Relaxed structures: Al2SiO5

Films of Al2SiO5 with (001) faces were cut to different thicknesses. Each has the bulk's composition, and bare surfaces. Indices refer to the conventional cell of the ordered crystal (Cmcm). The in-plane lattice was held at the bulk's, and all atoms relaxed.

Al2SiO5 (Cmcm), relaxed in PBEsol (GPAW):
{"group": "Cmcm", "cell": {"a": 3.568, "b": 9.243, "c": 9.123}, "sites": [["Al", "8f", 0, 0.1364, 0.5671], ["O", "4c", 0, 0.2601, 0.75], ["O", "8f", 0, 0.0544, 0.1179], ["O", "8f", 0, 0.312, 0.0894], ["Si", "4c", 0, 0.1844, 0.25]]}

The (001) surface of Al2SiO5 (Cmcm), 4.5 Å film, relaxed in PBEsol (GPAW):
8
Lattice="4.9537 -0.0033 0 -1.2828 3.3296 0 0 0 16.3261" pbc="T T F"
O 2.751 1.06 6.713
Al 2.542 2.891 6.765
O 0.46 0.177 6.897
Si 1.473 0.567 8.163
O 1.366 2.438 8.163
O 0.46 0.177 9.429
O 2.751 1.06 9.613
Al 2.542 2.891 9.561

The (001) surface of Al2SiO5 (Cmcm), 9.1 Å film, relaxed in PBEsol (GPAW):
16
Lattice="4.9537 -0.0033 0 -1.2828 3.3296 0 0 0 20.8755" pbc="T T F"
O 1.335 0.514 6.732
O 3.75 1.445 7.232
Al 3.559 3.283 7.473
Si 2.327 0.897 7.935
O 1.837 2.62 8.217
O 0.358 0.138 9.235
O 2.694 1.038 9.744
Al 2.493 2.872 10.066
Al 1.178 0.454 10.81
O 0.976 2.288 11.131
O 3.313 3.188 11.64
O 1.833 0.706 12.658
Si 1.344 2.43 12.94
Al 0.111 0.043 13.402
O -0.079 1.882 13.643
O 2.336 2.812 14.144

The (001) surface of Al2SiO5 (Cmcm), 13.6 Å film, relaxed in PBEsol (GPAW):
24
Lattice="4.9537 -0.0033 0 -1.2828 3.3296 0 0 0 25.4248" pbc="T T F"
O 0.834 0.321 6.68
O 3.167 1.22 7.235
Al 3.01 3.071 7.31
Si 1.697 0.654 8.026
O 1.389 2.447 8.266
O 0.207 0.08 9.137
O 2.442 0.941 9.785
Al 2.27 2.786 9.925
Al 1.002 0.386 10.964
O 0.783 2.213 11.252
O 3.057 3.09 11.512
O 2.094 0.807 12.712
Si 1.904 2.645 12.712
O 3.057 3.09 13.913
O 0.783 2.213 14.173
Al 1.002 0.386 14.461
Al 2.27 2.786 15.5
O 2.442 0.941 15.64
O 0.207 0.08 16.288
O 1.389 2.447 17.159
Si 1.697 0.654 17.399
Al 3.01 3.071 18.115
O 3.167 1.22 18.19
O 0.834 0.321 18.745
